Relaxed structures: WMoIr3Co3

In WMoIr3Co3, one Co atom in 9 was replaced by Mn, Fe or Pd. All runs used one cell of 24 atoms, in which the atoms and the lattice relaxed.

WMoIr3Co3 (P-6m2), spin-polarized, relaxed in r2SCAN:
{"group": "P-6m2", "cell": {"a": 5.365, "c": 4.257}, "sites": [["Co", "3j", 0.0024, 0.5012, 0], ["Ir", "3k", 0.3381, 0.1691, 0.5], ["Mo", "1a", 0, 0, 0], ["W", "1d", "1/3", "2/3", 0.5]]}

Mn substituting for Co in WMoIr3Co3 (P-6m2), 1 in 9, spin-polarized, relaxed in r2SCAN:
24
Lattice="-2.6958 4.64 4.2784 -2.6958 -4.64 4.2784 5.3897 0 4.2773" pbc="T T T"
Co -1.35 -2.283 4.281
Mn -2.696 0.04 4.278
Mo 0.048 -0.009 4.27
Co 2.691 0.007 4.277
Co -1.319 2.349 4.286
Co 1.337 2.326 4.282
Mo -2.696 4.635 4.278
W 2.692 -1.581 6.337
Ir -1.327 -3.863 6.41
Ir 1.325 -3.863 6.424
Ir -0.001 -1.575 6.417
Ir -4.032 0.774 6.433
Ir -1.365 0.771 6.425
Ir 1.363 0.771 6.409
Ir 4.03 0.774 6.401
Ir -2.698 3.059 6.412
W -0.001 3.078 6.417
Ir 2.697 3.059 6.422
W -2.694 -1.581 6.497
Co 1.318 2.349 8.548
Co 1.348 -2.283 8.553
Co -2.693 0.007 8.557
Mo -0.049 -0.009 8.564
Co -1.339 2.326 8.552

Mn substituting for Co in WMoIr3Co3 (P-6m2), 1 in 9, spin-polarized, relaxed in PBEsol:
24
Lattice="-2.6682 4.6316 4.1812 -2.6682 -4.6316 4.1812 5.3356 0 4.1808" pbc="T T T"
Co -1.354 -2.304 4.183
Co 1.347 -2.304 4.18
Mn -2.668 -0.028 4.181
Mo -0.016 -0.006 4.182
Co 2.669 -0.009 4.184
Co -1.322 2.321 4.185
Mo -2.668 4.621 4.181
Ir -1.303 -3.839 6.271
Ir 1.302 -3.839 6.272
Ir 0 -1.581 6.272
W -2.668 -1.54 6.256
W 2.668 -1.54 6.288
Ir -3.971 0.788 6.274
Ir -1.364 0.794 6.273
Ir 1.363 0.794 6.271
Ir 3.97 0.788 6.269
Ir -2.667 3.047 6.275
Ir 2.666 3.047 6.269
W 0 3.091 6.272
Co -1.348 -2.304 8.363
Co 1.353 -2.304 8.36
Co -2.669 -0.009 8.359
Mo 0.015 -0.006 8.361
Co 1.321 2.321 8.359

Fe substituting for Co in WMoIr3Co3 (P-6m2), 1 in 9, spin-polarized, relaxed in r2SCAN:
24
Lattice="-2.6829 4.6483 4.2645 -2.6829 -4.6483 4.2645 5.3662 0 4.2648" pbc="T T T"
Mo -2.683 -4.646 4.265
Co -1.333 -2.327 4.269
Co 1.346 -2.317 4.266
Fe -2.683 -0.043 4.265
Mo -0.003 0.005 4.265
Co 2.688 -0.007 4.267
Co -1.332 2.344 4.268
Ir -1.321 -3.862 6.4
Ir 1.321 -3.862 6.394
W -2.683 -1.558 6.404
Ir 0 -1.57 6.397
W 2.683 -1.558 6.39
Ir -4.006 0.789 6.402
Ir -1.361 0.791 6.406
Ir 1.361 0.791 6.388
Ir 4.006 0.789 6.392
Ir -2.685 3.076 6.395
W 0 3.097 6.397
Ir 2.685 3.076 6.399
Co -1.346 -2.317 8.528
Co 1.334 -2.327 8.525
Co -2.688 -0.007 8.527
Mo 0.004 0.005 8.529
Co 1.332 2.344 8.526

Fe substituting for Co in WMoIr3Co3 (P-6m2), 1 in 9, spin-polarized, relaxed in PBEsol:
24
Lattice="-2.6701 4.6289 4.1761 -2.6701 -4.6289 4.1761 5.34 0 4.176" pbc="T T T"
Co -1.355 -2.303 4.176
Fe -2.67 -0.017 4.176
Mo -0.007 -0.004 4.177
Co 2.672 -0.015 4.178
Co -1.325 2.318 4.177
Co 1.318 2.324 4.178
Mo -2.67 4.625 4.176
Ir -1.303 -3.838 6.265
Ir 1.303 -3.838 6.264
Ir 0 -1.581 6.264
W -2.67 -1.54 6.251
W 2.67 -1.54 6.277
Ir -3.972 0.789 6.261
Ir -1.367 0.792 6.261
Ir 1.366 0.792 6.267
Ir 3.972 0.789 6.267
Ir -2.669 3.047 6.265
Ir 2.669 3.047 6.263
W 0 3.087 6.264
Co 1.354 -2.303 8.353
Co -2.672 -0.015 8.35
Mo 0.007 -0.004 8.351
Co -1.319 2.324 8.351
Co 1.325 2.318 8.351

Pd substituting for Co in WMoIr3Co3 (P-6m2), 1 in 9, spin-polarized, relaxed in r2SCAN:
24
Lattice="-2.6925 4.6609 4.2832 -2.6925 -4.6609 4.2832 5.3843 0 4.2828" pbc="T T T"
Co -1.352 -2.347 4.282
Co 1.349 -2.324 4.276
Pd -2.693 -0.026 4.283
Mo 0.047 0.014 4.279
Co 2.692 -0.026 4.273
Co -1.318 2.327 4.291
Co 1.343 2.337 4.29
Mo -2.693 4.654 4.283
Ir -1.322 -3.865 6.424
Ir 1.321 -3.865 6.425
Ir 0 -1.567 6.425
W 2.691 -1.57 6.358
Ir 1.357 0.806 6.389
Ir 4.034 0.807 6.386
Ir -2.696 3.094 6.425
W 0 3.111 6.425
Ir 2.695 3.094 6.424
W -2.691 -1.57 6.491
Ir -4.035 0.807 6.463
Ir -1.358 0.806 6.46
Co 1.352 -2.347 8.567
Co -2.692 -0.026 8.576
Mo -0.048 0.014 8.57
Co 1.317 2.327 8.559

Pd substituting for Co in WMoIr3Co3 (P-6m2), 1 in 9, spin-polarized, relaxed in PBEsol:
24
Lattice="-2.6836 4.6341 4.2082 -2.6836 -4.6341 4.2082 5.3686 0 4.209" pbc="T T T"
Co -1.336 -2.327 4.219
Co 1.351 -2.301 4.213
Pd -2.684 -0.019 4.208
Mo 0.04 0.009 4.202
Co 2.685 -0.02 4.197
Co -1.307 2.338 4.215
Mo -2.684 4.63 4.208
W 2.685 -1.571 6.249
Ir -1.306 -3.845 6.309
Ir 1.308 -3.845 6.316
Ir 0.001 -1.574 6.313
Ir 1.361 0.801 6.269
Ir 4.012 0.8 6.266
Ir -2.688 3.054 6.316
W 0.001 3.085 6.313
Ir 2.689 3.054 6.31
W -2.683 -1.571 6.376
Ir -4.011 0.8 6.359
Ir -1.36 0.801 6.356
Co -1.349 -2.301 8.412
Co 1.337 -2.327 8.406
Co -2.684 -0.02 8.428
Mo -0.038 0.009 8.424
Co 1.309 2.338 8.411
